Relaxed structures: Li5PS

In Li5PS, every Li atom was replaced by Na or K. Each began in the structure of Li5PS, and the atoms and the lattice relaxed within its symmetry.

Li5PS (P4/mmm), relaxed in SOGGA (VASP):
{"group": "P4/mmm", "cell": {"a": 4.027, "c": 5.926}, "sites": [["Li", "1a", 0, 0, 0], ["Li", "4i", 0, 0.5, 0.2704], ["P", "1c", 0.5, 0.5, 0], ["S", "1b", 0, 0, 0.5]]}

Li5PS (P4/mmm), relaxed in rSCAN (GPAW):
{"group": "P4/mmm", "cell": {"a": 4.074, "c": 6.004}, "sites": [["Li", "1a", 0, 0, 0], ["Li", "4i", 0, 0.5, 0.2697], ["P", "1c", 0.5, 0.5, 0], ["S", "1b", 0, 0, 0.5]]}

Na5PS (P4/mmm), relaxed in SOGGA (VASP):
{"group": "P4/mmm", "cell": {"a": 4.668, "c": 6.964}, "sites": [["Na", "1a", 0, 0, 0], ["Na", "4i", 0, 0.5, 0.2733], ["P", "1c", 0.5, 0.5, 0], ["S", "1b", 0, 0, 0.5]]}

Na5PS (P4/mmm), relaxed in rSCAN (GPAW):
{"group": "P4/mmm", "cell": {"a": 4.686, "c": 6.954}, "sites": [["Na", "1a", 0, 0, 0], ["Na", "4i", 0, 0.5, 0.2727], ["P", "1c", 0.5, 0.5, 0], ["S", "1b", 0, 0, 0.5]]}

K5PS (P4/mmm), relaxed in PBEsol (Quantum ESPRESSO):
{"group": "P4/mmm", "cell": {"a": 5.279, "c": 7.789}, "sites": [["K", "1a", 0, 0, 0], ["K", "4i", 0, 0.5, 0.2769], ["P", "1c", 0.5, 0.5, 0], ["S", "1b", 0, 0, 0.5]]}

K5PS (P4/mmm), relaxed in SOGGA (VASP):
{"group": "P4/mmm", "cell": {"a": 5.294, "c": 7.815}, "sites": [["K", "1a", 0, 0, 0], ["K", "4i", 0, 0.5, 0.277], ["P", "1c", 0.5, 0.5, 0], ["S", "1b", 0, 0, 0.5]]}

K5PS (P4/mmm), relaxed in rSCAN (GPAW):
{"group": "P4/mmm", "cell": {"a": 5.341, "c": 7.817}, "sites": [["K", "1a", 0, 0, 0], ["K", "4i", 0, 0.5, 0.2765], ["P", "1c", 0.5, 0.5, 0], ["S", "1b", 0, 0, 0.5]]}
